Relaxed structures: Ru3AuAl4

In Ru3AuAl4, every Au atom was replaced by Zn, Pd or Cd. Each began in the structure of Ru3AuAl4, and the atoms and the lattice relaxed within its symmetry.

Ru3AuAl4 (Pmmm), relaxed in r2SCAN+SOC:
{"group": "Pmmm", "cell": {"a": 3.089, "b": 4.195, "c": 8.468}, "sites": [["Al", "1f", 0.5, 0.5, 0], ["Al", "1h", 0.5, 0.5, 0.5], ["Al", "2s", 0.5, 0, 0.2321], ["Au", "1c", 0, 0, 0.5], ["Ru", "1a", 0, 0, 0], ["Ru", "2r", 0, 0.5, 0.2601]]}

Ru3ZnAl4 (Pmmm), relaxed in PBEsol:
{"group": "Pmmm", "cell": {"a": 3.07, "b": 4.156, "c": 8.393}, "sites": [["Al", "1f", 0.5, 0.5, 0], ["Al", "1h", 0.5, 0.5, 0.5], ["Al", "2s", 0.5, 0, 0.2355], ["Ru", "1a", 0, 0, 0], ["Ru", "2r", 0, 0.5, 0.2633], ["Zn", "1c", 0, 0, 0.5]]}

Ru3ZnAl4 (Pmmm), relaxed in r2SCAN+SOC:
{"group": "Pmmm", "cell": {"a": 3.075, "b": 4.164, "c": 8.407}, "sites": [["Al", "1f", 0.5, 0.5, 0], ["Al", "1h", 0.5, 0.5, 0.5], ["Al", "2s", 0.5, 0, 0.2352], ["Ru", "1a", 0, 0, 0], ["Ru", "2r", 0, 0.5, 0.2636], ["Zn", "1c", 0, 0, 0.5]]}

Ru3PdAl4 (Pmmm), relaxed in r2SCAN+SOC:
{"group": "Pmmm", "cell": {"a": 3.029, "b": 4.198, "c": 8.432}, "sites": [["Al", "1f", 0.5, 0.5, 0], ["Al", "1h", 0.5, 0.5, 0.5], ["Al", "2s", 0.5, 0, 0.2405], ["Pd", "1c", 0, 0, 0.5], ["Ru", "1a", 0, 0, 0], ["Ru", "2r", 0, 0.5, 0.2566]]}

Ru3CdAl4 (Pmmm), relaxed in PBEsol:
{"group": "Pmmm", "cell": {"a": 3.094, "b": 4.24, "c": 8.554}, "sites": [["Al", "1f", 0.5, 0.5, 0], ["Al", "1h", 0.5, 0.5, 0.5], ["Al", "2s", 0.5, 0, 0.2257], ["Cd", "1c", 0, 0, 0.5], ["Ru", "1a", 0, 0, 0], ["Ru", "2r", 0, 0.5, 0.2599]]}

Ru3CdAl4 (Pmmm), relaxed in r2SCAN+SOC:
{"group": "Pmmm", "cell": {"a": 3.101, "b": 4.252, "c": 8.575}, "sites": [["Al", "1f", 0.5, 0.5, 0], ["Al", "1h", 0.5, 0.5, 0.5], ["Al", "2s", 0.5, 0, 0.225], ["Cd", "1c", 0, 0, 0.5], ["Ru", "1a", 0, 0, 0], ["Ru", "2r", 0, 0.5, 0.2601]]}
